Relaxed structures: V3Co

In V3Co, one V atom in 24 was replaced by Fe or Bi. All runs used one cell of 32 atoms, in which the atoms and the lattice relaxed.

Fe substituting for V in V3Co (Pm-3n), 1 in 24, relaxed in r2SCAN:
{"group": "I-4m2", "cell": {"a": 9.203, "c": 9.208}, "sites": [["Co", "8i", 0, 0.2493, 0.3734], ["Co", "8i", 0, 0.2502, 0.8727], ["Fe", "2a", 0, 0, 0], ["V", "2b", 0, 0, 0.5], ["V", "2c", 0, 0.5, 0.25], ["V", "2d", 0, 0.5, 0.75], ["V", "4e", 0, 0, 0.2442], ["V", "4f", 0, 0.5, 0.001], ["V", "16j", 0.1252, 0.2468, 0.1237], ["V", "16j", 0.1254, 0.2488, 0.624]]}

Fe substituting for V in V3Co (Pm-3n), 1 in 24, relaxed in PBEsol:
{"group": "I-4m2", "cell": {"a": 9.152, "c": 9.161}, "sites": [["Co", "8i", 0, 0.2492, 0.3735], ["Co", "8i", 0, 0.2503, 0.8728], ["Fe", "2a", 0, 0, 0], ["V", "2b", 0, 0, 0.5], ["V", "2c", 0, 0.5, 0.25], ["V", "2d", 0, 0.5, 0.75], ["V", "4e", 0, 0, 0.2446], ["V", "4f", 0, 0.5, 0.001], ["V", "16j", 0.1252, 0.247, 0.1238], ["V", "16j", 0.1253, 0.249, 0.624]]}

Fe substituting for V in V3Co (Pm-3n), 1 in 24, relaxed in r2SCAN+rVV10:
{"group": "I-4m2", "cell": {"a": 9.18, "c": 9.185}, "sites": [["Co", "8i", 0, 0.2493, 0.3734], ["Co", "8i", 0, 0.2501, 0.8727], ["Fe", "2a", 0, 0, 0], ["V", "2b", 0, 0, 0.5], ["V", "2c", 0, 0.5, 0.25], ["V", "2d", 0, 0.5, 0.75], ["V", "4e", 0, 0, 0.2443], ["V", "4f", 0, 0.5, 0.001], ["V", "16j", 0.1252, 0.2469, 0.1237], ["V", "16j", 0.1254, 0.2489, 0.624]]}

Fe substituting for V in V3Co (Pm-3n), 1 in 24, relaxed in HSE06:
{"group": "I-4m2", "cell": {"a": 9.15, "c": 9.147}, "sites": [["Co", "8i", 0, 0.2493, 0.3732], ["Co", "8i", 0, 0.2498, 0.8723], ["Fe", "2a", 0, 0, 0], ["V", "2b", 0, 0, 0.5], ["V", "2c", 0, 0.5, 0.25], ["V", "2d", 0, 0.5, 0.75], ["V", "4e", 0, 0, 0.2452], ["V", "4f", 0, 0.5, 0.001], ["V", "16j", 0.1254, 0.2466, 0.1237], ["V", "16j", 0.1254, 0.2488, 0.6239]]}

Bi substituting for V in V3Co (Pm-3n), 1 in 24, relaxed in r2SCAN:
{"group": "I-4m2", "cell": {"a": 9.27, "c": 9.39}, "sites": [["Bi", "2a", 0, 0, 0], ["Co", "8i", 0, 0.2509, 0.3771], ["Co", "8i", 0, 0.2593, 0.8706], ["V", "2b", 0, 0, 0.5], ["V", "2c", 0, 0.5, 0.25], ["V", "2d", 0, 0.5, 0.75], ["V", "4e", 0, 0, 0.2728], ["V", "4f", 0, 0.5, 0.5002], ["V", "16j", 0.1256, 0.2504, 0.624], ["V", "16j", 0.1267, 0.2542, 0.1272]]}

Bi substituting for V in V3Co (Pm-3n), 1 in 24, relaxed in PBEsol:
{"group": "I-4m2", "cell": {"a": 9.219, "c": 9.338}, "sites": [["Bi", "2a", 0, 0, 0], ["Co", "8i", 0, 0.2512, 0.3772], ["Co", "8i", 0, 0.2594, 0.8706], ["V", "2b", 0, 0, 0.5], ["V", "2c", 0, 0.5, 0.25], ["V", "2d", 0, 0.5, 0.75], ["V", "4e", 0, 0, 0.2726], ["V", "4f", 0, 0.5, 0.5001], ["V", "16j", 0.1256, 0.2504, 0.624], ["V", "16j", 0.1267, 0.2543, 0.1273]]}

Bi substituting for V in V3Co (Pm-3n), 1 in 24, relaxed in r2SCAN+rVV10:
{"group": "I-4m2", "cell": {"a": 9.246, "c": 9.366}, "sites": [["Bi", "2a", 0, 0, 0], ["Co", "8i", 0, 0.251, 0.3771], ["Co", "8i", 0, 0.2591, 0.8707], ["V", "2b", 0, 0, 0.5], ["V", "2c", 0, 0.5, 0.25], ["V", "2d", 0, 0.5, 0.75], ["V", "4e", 0, 0, 0.2727], ["V", "4f", 0, 0.5, 0.5001], ["V", "16j", 0.1256, 0.2504, 0.624], ["V", "16j", 0.1267, 0.2541, 0.1272]]}

Bi substituting for V in V3Co (Pm-3n), 1 in 24, relaxed in HSE06:
{"group": "I-4m2", "cell": {"a": 9.209, "c": 9.336}, "sites": [["Bi", "2a", 0, 0, 0], ["Co", "8i", 0, 0.2509, 0.3771], ["Co", "8i", 0, 0.2589, 0.8711], ["V", "2b", 0, 0, 0.5], ["V", "2c", 0, 0.5, 0.25], ["V", "2d", 0, 0.5, 0.75], ["V", "4e", 0, 0, 0.2739], ["V", "4f", 0, 0.5, 0.0001], ["V", "16j", 0.1258, 0.2506, 0.6242], ["V", "16j", 0.1265, 0.254, 0.1268]]}
